Relaxed structures: LaBN2

Biaxial strain was applied to LaBN2 in the (10-10) plane. Positive strain is tensile. Indices refer to the conventional cell of the ordered crystal (R-3m). The atoms and the rest of the lattice relaxed, so that the only stress is the imposed one.

LaBN2 (R-3m), relaxed in PBEsol (Quantum ESPRESSO):
{"group": "R-3m", "cell": {"a": 3.906, "c": 14.935}, "sites": [["B", "3b", 0, 0, 0.5], ["La", "3a", 0, 0, 0], ["N", "6c", 0, 0, 0.41]]}

LaBN2 (R-3m), relaxed in vdW-DF-C09 (SIESTA):
{"group": "R-3m", "cell": {"a": 3.916, "c": 15.03}, "sites": [["B", "3b", 0, 0, 0.5], ["La", "3a", 0, 0, 0], ["N", "6c", 0, 0, 0.4093]]}

LaBN2 (R-3m), -0.75% biaxial strain in the (10-10) plane, relaxed in r2SCAN (VASP):
{"group": "C2/m", "cell": {"a": 6.853, "b": 3.901, "c": 5.487, "beta": 115.01}, "sites": [["B", "2d", 0, 0.5, 0.5], ["La", "2a", 0, 0, 0], ["N", "4i", 0.0893, 0.5, 0.7686]]}

LaBN2 (R-3m), -0.75% biaxial strain in the (10-10) plane, relaxed in PBEsol (Quantum ESPRESSO):
{"group": "C2/m", "cell": {"a": 6.81, "b": 3.876, "c": 5.451, "beta": 115.0}, "sites": [["B", "2d", 0, 0.5, 0.5], ["La", "2a", 0, 0, 0], ["N", "4i", 0.0906, 0.5, 0.7717]]}

LaBN2 (R-3m), -0.75% biaxial strain in the (10-10) plane, relaxed in vdW-DF-C09 (SIESTA):
{"group": "C2/m", "cell": {"a": 6.83, "b": 3.887, "c": 5.492, "beta": 115.12}, "sites": [["B", "2d", 0, 0.5, 0.5], ["La", "2a", 0, 0, 0], ["N", "4i", 0.0905, 0.5, 0.7737]]}

LaBN2 (R-3m), -1.5% biaxial strain in the (10-10) plane, relaxed in r2SCAN (VASP):
{"group": "C2/m", "cell": {"a": 6.898, "b": 3.872, "c": 5.478, "beta": 115.75}, "sites": [["B", "2d", 0, 0.5, 0.5], ["La", "2a", 0, 0, 0], ["N", "4i", 0.0893, 0.5, 0.7702]]}

LaBN2 (R-3m), -1.5% biaxial strain in the (10-10) plane, relaxed in PBEsol (Quantum ESPRESSO):
{"group": "C2/m", "cell": {"a": 6.856, "b": 3.847, "c": 5.443, "beta": 115.74}, "sites": [["B", "2d", 0, 0.5, 0.5], ["La", "2a", 0, 0, 0], ["N", "4i", 0.0907, 0.5, 0.7734]]}

LaBN2 (R-3m), -1.5% biaxial strain in the (10-10) plane, relaxed in vdW-DF-C09 (SIESTA):
{"group": "C2/m", "cell": {"a": 6.877, "b": 3.858, "c": 5.508, "beta": 116.41}, "sites": [["B", "2d", 0, 0.5, 0.5], ["La", "2a", 0, 0, 0], ["N", "4i", 0.0884, 0.5, 0.7751]]}

LaBN2 (R-3m), -2.25% biaxial strain in the (10-10) plane, relaxed in r2SCAN (VASP):
{"group": "C2/m", "cell": {"a": 6.945, "b": 3.842, "c": 5.485, "beta": 116.84}, "sites": [["B", "2d", 0, 0.5, 0.5], ["La", "2a", 0, 0, 0], ["N", "4i", 0.0879, 0.5, 0.7718]]}

LaBN2 (R-3m), -2.25% biaxial strain in the (10-10) plane, relaxed in PBEsol (Quantum ESPRESSO):
{"group": "C2/m", "cell": {"a": 6.903, "b": 3.818, "c": 5.456, "beta": 116.97}, "sites": [["B", "2d", 0, 0.5, 0.5], ["La", "2a", 0, 0, 0], ["N", "4i", 0.089, 0.5, 0.7749]]}

LaBN2 (R-3m), -2.25% biaxial strain in the (10-10) plane, relaxed in vdW-DF-C09 (SIESTA):
{"group": "C2/m", "cell": {"a": 6.925, "b": 3.828, "c": 5.566, "beta": 118.58}, "sites": [["B", "2d", 0, 0.5, 0.5], ["La", "2a", 0, 0, 0], ["N", "4i", 0.082, 0.5, 0.7755]]}

LaBN2 (R-3m), -2.25% biaxial strain in the (10-10) plane, other dimensions held, relaxed in r2SCAN (VASP):
{"group": "C2/m", "cell": {"a": 6.808, "b": 3.842, "c": 5.397, "beta": 114.86}, "sites": [["B", "2d", 0, 0.5, 0.5], ["La", "2a", 0, 0, 0], ["N", "4i", 0.0927, 0.5, 0.7713]]}

LaBN2 (R-3m), -2.25% biaxial strain in the (10-10) plane, other dimensions held, relaxed in PBEsol (Quantum ESPRESSO):
{"group": "C2/m", "cell": {"a": 6.765, "b": 3.818, "c": 5.363, "beta": 114.86}, "sites": [["B", "2d", 0, 0.5, 0.5], ["La", "2a", 0, 0, 0], ["N", "4i", 0.0939, 0.5, 0.7745]]}

LaBN2 (R-3m), -2.25% biaxial strain in the (10-10) plane, other dimensions held, relaxed in vdW-DF-C09 (SIESTA):
{"group": "C2/m", "cell": {"a": 6.784, "b": 3.828, "c": 5.394, "beta": 114.78}, "sites": [["B", "2d", 0, 0.5, 0.5], ["La", "2a", 0, 0, 0], ["N", "4i", 0.0947, 0.5, 0.7763]]}
